Relaxed structures: Cu4TiS4

In Cu4TiS4, every S atom was replaced by Se or Te. Each began in the structure of Cu4TiS4, and the atoms and the lattice relaxed within its symmetry.

Cu4TiS4 (I-42m), relaxed in r2SCAN (our DFT code):
{"group": "I-42m", "cell": {"a": 5.414, "c": 10.55}, "sites": [["Cu", "4c", 0, 0.5, 0], ["Cu", "4e", 0, 0, 0.2586], ["S", "8i", 0.2441, 0.2441, 0.8747], ["Ti", "2a", 0, 0, 0]]}

Cu4TiS4 (I-42m), relaxed in LDA (CP2K):
{"group": "I-42m", "cell": {"a": 5.306, "c": 10.377}, "sites": [["Cu", "4c", 0, 0.5, 0], ["Cu", "4e", 0, 0, 0.258], ["S", "8i", 0.2465, 0.2465, 0.8737], ["Ti", "2a", 0, 0, 0]]}

Cu4TiSe4 (I-42m), relaxed in PBEsol (our DFT code):
{"group": "I-42m", "cell": {"a": 5.556, "c": 11.137}, "sites": [["Cu", "4c", 0, 0.5, 0], ["Cu", "4e", 0, 0, 0.2457], ["Se", "8i", 0.2479, 0.2479, 0.3745], ["Ti", "2a", 0, 0, 0]]}

Cu4TiSe4 (I-42m), relaxed in LDA (CP2K):
{"group": "I-42m", "cell": {"a": 5.523, "c": 11.046}, "sites": [["Cu", "4c", 0, 0.5, 0], ["Cu", "4e", 0, 0, 0.2471], ["Se", "8i", 0.248, 0.248, 0.3742], ["Ti", "2a", 0, 0, 0]]}

Cu4TiTe4 (I-42m), relaxed in LDA (CP2K):
{"group": "I-42m", "cell": {"a": 5.866, "c": 11.883}, "sites": [["Cu", "4c", 0, 0.5, 0], ["Cu", "4e", 0, 0, 0.2364], ["Te", "8i", 0.2402, 0.2402, 0.3739], ["Ti", "2a", 0, 0, 0]]}

Cu4TiSe4 (I-42m), held on the lattice of Cu4TiS4, relaxed in r2SCAN (our DFT code):
{"group": "I-42m", "cell": {"a": 5.414, "c": 10.551}, "sites": [["Cu", "4c", 0, 0.5, 0], ["Cu", "4e", 0, 0, 0.2487], ["Se", "8i", 0.2451, 0.2451, 0.3724], ["Ti", "2a", 0, 0, 0]]}

Cu4TiSe4 (I-42m), held on the lattice of Cu4TiS4, relaxed in PBEsol (our DFT code):
{"group": "I-42m", "cell": {"a": 5.352, "c": 10.466}, "sites": [["Cu", "4c", 0, 0.5, 0], ["Cu", "4e", 0, 0, 0.2471], ["Se", "8i", 0.2431, 0.2431, 0.3721], ["Ti", "2a", 0, 0, 0]]}

Cu4TiSe4 (I-42m), held on the lattice of Cu4TiS4, relaxed in LDA (CP2K):
{"group": "I-42m", "cell": {"a": 5.306, "c": 10.378}, "sites": [["Cu", "4c", 0, 0.5, 0], ["Cu", "4e", 0, 0, 0.2471], ["Se", "8i", 0.2427, 0.2427, 0.372], ["Ti", "2a", 0, 0, 0]]}
